Relaxed structures: MnTi2O4

A uniaxial stress strained MnTi2O4 along [110]. Positive strain is tensile. The atoms and the rest of the lattice relaxed, so that the only stress is the imposed one.

MnTi2O4 (Fd-3m), +0.5% uniaxial strain along [110], spin-polarized, relaxed in PBEsol (Quantum ESPRESSO):
{"group": "Imma", "cell": {"a": 5.979, "b": 6.014, "c": 8.439}, "sites": [["Mn", "4e", 0, 0.25, 0.874], ["O", "8h", 0, 0.0202, 0.2591], ["O", "8i", 0.23, 0.25, 0.491], ["Ti", "4b", 0, 0, 0.5], ["Ti", "4c", 0.25, 0.25, 0.25]]}

MnTi2O4 (Fd-3m), +1% uniaxial strain along [110], spin-polarized, relaxed in PBEsol (Quantum ESPRESSO):
{"group": "Imma", "cell": {"a": 5.974, "b": 6.044, "c": 8.414}, "sites": [["Mn", "4e", 0, 0.25, 0.8732], ["O", "8h", 0, 0.0209, 0.2584], ["O", "8i", 0.2294, 0.25, 0.4916], ["Ti", "4b", 0, 0, 0.5], ["Ti", "4c", 0.25, 0.25, 0.25]]}

MnTi2O4 (Fd-3m), +1.5% uniaxial strain along [110], spin-polarized, relaxed in PBEsol (Quantum ESPRESSO):
{"group": "Imma", "cell": {"a": 5.969, "b": 6.074, "c": 8.392}, "sites": [["Mn", "4e", 0, 0.25, 0.8723], ["O", "8h", 0, 0.0217, 0.2579], ["O", "8i", 0.2288, 0.25, 0.4923], ["Ti", "4b", 0, 0, 0.5], ["Ti", "4c", 0.25, 0.25, 0.25]]}

MnTi2O4 (Fd-3m), +1.5% uniaxial strain along [110], other dimensions held, spin-polarized, relaxed in PBEsol (Quantum ESPRESSO):
{"group": "Imma", "cell": {"a": 5.985, "b": 6.074, "c": 8.463}, "sites": [["Mn", "4e", 0, 0.25, 0.8729], ["O", "8h", 0, 0.0211, 0.2591], ["O", "8i", 0.2294, 0.25, 0.491], ["Ti", "4b", 0, 0, 0.5], ["Ti", "4c", 0.25, 0.25, 0.25]]}
